Relaxed structures: Mo2STe3

One point defect at a time was put into Mo2STe3: S-on-Mo antisite (site 1 of 4); Mo vacancy (site 2 of 4). The perfect cell has 24 atoms. Its lattice was held, and the atoms relaxed.

Mo2STe3 (Pmm2), relaxed in r2SCAN+rVV10 (VASP):
{"group": "Pmm2", "cell": {"a": 3.447, "b": 13.962, "c": 5.969}, "sites": [["Mo", "1a", 0, 0, 0.3373], ["Mo", "1b", 0, 0.5, 0.6839], ["Mo", "1c", 0.5, 0, 0.8344], ["Mo", "1d", 0.5, 0.5, 0.1435], ["S", "2h", 0.5, 0.3916, 0.8289], ["Te", "2g", 0, 0.132, 0.6702], ["Te", "2g", 0, 0.3721, 0.333], ["Te", "2h", 0.5, 0.1308, 0.1683]]}

Mo2STe3 (Pmm2), relaxed in rev-vdW-DF2 (VASP):
{"group": "Pmm2", "cell": {"a": 3.44, "b": 13.829, "c": 5.95}, "sites": [["Mo", "1a", 0, 0, 0.3378], ["Mo", "1b", 0, 0.5, 0.6836], ["Mo", "1c", 0.5, 0, 0.8339], ["Mo", "1d", 0.5, 0.5, 0.1438], ["S", "2h", 0.5, 0.3896, 0.8288], ["Te", "2g", 0, 0.1347, 0.6704], ["Te", "2g", 0, 0.3697, 0.333], ["Te", "2h", 0.5, 0.1332, 0.1682]]}

A neutral S-on-Mo antisite (site 1 of 4) in Mo2STe3 (Pmm2), 24-atom cell, spin-polarized, relaxed in r2SCAN+rVV10 (VASP):
{"group": "Amm2", "cell": {"a": 13.962, "b": 6.895, "c": 11.937}, "sites": [["Mo", "2a", 0, 0, 0.3357], ["Mo", "2b", 0.5, 0, 0.1922], ["Mo", "2b", 0.5, 0, 0.6929], ["Mo", "4d", 0, 0.2308, 0.532], ["Mo", "4e", 0.5, 0.2499, 0.9236], ["S", "2a", 0, 0, 0.8939], ["S", "4c", 0.392, 0, 0.8506], ["S", "4c", 0.393, 0, 0.3497], ["Te", "4c", 0.1164, 0, 0.1448], ["Te", "4c", 0.1205, 0, 0.6484], ["Te", "8f", 0.1602, 0.2141, 0.3979], ["Te", "8f", 0.3715, 0.2499, 0.5988]]}

A neutral S-on-Mo antisite (site 1 of 4) in Mo2STe3 (Pmm2), 24-atom cell, spin-polarized, relaxed in rev-vdW-DF2 (VASP) (doubtful):
{"group": "Amm2", "cell": {"a": 13.829, "b": 6.879, "c": 11.9}, "sites": [["Mo", "2a", 0, 0, 0.3384], ["Mo", "2b", 0.5, 0, 0.1933], ["Mo", "2b", 0.5, 0, 0.694], ["Mo", "4d", 0, 0.2264, 0.5264], ["Mo", "4e", 0.5, 0.25, 0.9255], ["S", "2a", 0, 0, 0.8906], ["S", "4c", 0.3904, 0, 0.8521], ["S", "4c", 0.3915, 0, 0.3511], ["Te", "4c", 0.1156, 0, 0.1424], ["Te", "4c", 0.124, 0, 0.6498], ["Te", "8f", 0.1643, 0.2157, 0.3966], ["Te", "8f", 0.3687, 0.2499, 0.1006]]}

A neutral Mo vacancy (site 2 of 4) in Mo2STe3 (Pmm2), 24-atom cell, relaxed in r2SCAN+rVV10 (VASP):
{"group": "Amm2", "cell": {"a": 13.962, "b": 6.895, "c": 11.937}, "sites": [["Mo", "2a", 0, 0, 0.3345], ["Mo", "2a", 0, 0, 0.8337], ["Mo", "2b", 0.5, 0, 0.6754], ["Mo", "4d", 0, 0.2499, 0.5826], ["Mo", "4e", 0.5, 0.2487, 0.901], ["S", "4c", 0.3906, 0, 0.8287], ["S", "4c", 0.3906, 0, 0.3467], ["Te", "4c", 0.1307, 0, 0.1674], ["Te", "4c", 0.1313, 0, 0.6666], ["Te", "8f", 0.1321, 0.2496, 0.9163], ["Te", "8f", 0.3771, 0.2296, 0.0815]]}

A neutral Mo vacancy (site 2 of 4) in Mo2STe3 (Pmm2), 24-atom cell, relaxed in rev-vdW-DF2 (VASP):
{"group": "Amm2", "cell": {"a": 13.829, "b": 6.879, "c": 11.9}, "sites": [["Mo", "2a", 0, 0, 0.335], ["Mo", "2a", 0, 0, 0.8343], ["Mo", "2b", 0.5, 0, 0.6765], ["Mo", "4d", 0, 0.2499, 0.5827], ["Mo", "4e", 0.5, 0.2489, 0.9005], ["S", "4c", 0.3883, 0, 0.8297], ["S", "4c", 0.3891, 0, 0.3432], ["Te", "4c", 0.1332, 0, 0.1677], ["Te", "4c", 0.1339, 0, 0.667], ["Te", "8f", 0.1351, 0.2497, 0.9165], ["Te", "8f", 0.3749, 0.2316, 0.0819]]}
